Crystal record: La4AsSe3 (R-3m)

This crystal was built from La4AsTe3 (R-3m) by replacing Te by Se.

How was it computed?
The geometry is from r2SCAN (VASP, 450 eV cutoff) under symmetry constraints. Values from PBEsol (VASP) and the machine-learned potential PET-OMat-S follow a separate relaxation.

Computing times, on virtual CPUs of a shared Intel Xeon server
Method | k-points | One run
r2SCAN (VASP) | 9×9×9 | 3.4 min on 16 CPUs
PBEsol (VASP) | 9×9×9 | 3.1 min on 4 CPUs
OFR2 (VASP) | 9×9×9 | 11 min on 2 CPUs
PET-OMat-S | n/a | under 1 s on 1 CPU
One run is the wall time to compute the 8-atom cell from scratch, at fixed geometry with those k-points, plus any analysis of its bands, orbitals and charges, which differs between methods.

The density of states is a broadened average over interpolated bands, and can be 20% or more from the value at the Fermi level itself. A review of the runs doubts the density of states from r2SCAN (VASP), PBEsol (VASP) and OFR2 (VASP), as the k-mesh, or the interpolation on it, may be too coarse.

Where are the atoms?
The crystal is trigonal (R-3m). Its primitive cell in fractional coordinates:
a, b, c = 4.335, 4.335, 14.347 Å; α, β, γ = 98.69°, 90°, 120°
As 0 0 0
Se 0.5 0 0.5
Se 0.7506 0.5012 0.2518
Se 0.2494 0.4988 0.7482
La 0.8739 0.7478 0.6217
La 0.1261 0.2522 0.3783
La 0.6261 0.2522 0.8783
La 0.3739 0.7478 0.1217

What does the calculation predict?
Property | Method and value
Formation energy (eV/atom) | r2SCAN gives −2.194, PBEsol gives −1.932, PET-OMat-S gives −1.913
Volume per atom (Å³) | r2SCAN gives 28.74, PBEsol gives 27.59, PET-OMat-S gives 28.76
Bulk modulus (GPa) | PET-OMat-S gives 66
Density of states at E_F (states/eV per atom) | r2SCAN gives 0.46, PBEsol gives 0.46

It has no band gap in r2SCAN, and the states at the Fermi level are mainly La d. With 12×12×12 k-points in place of 9×9×9, r2SCAN gives a density of states at E_F of 0.50 states/eV per atom.

What is known of its stability?
At 0 K, PET-OMat-S finds no imaginary vibration in a supercell of 32 atoms.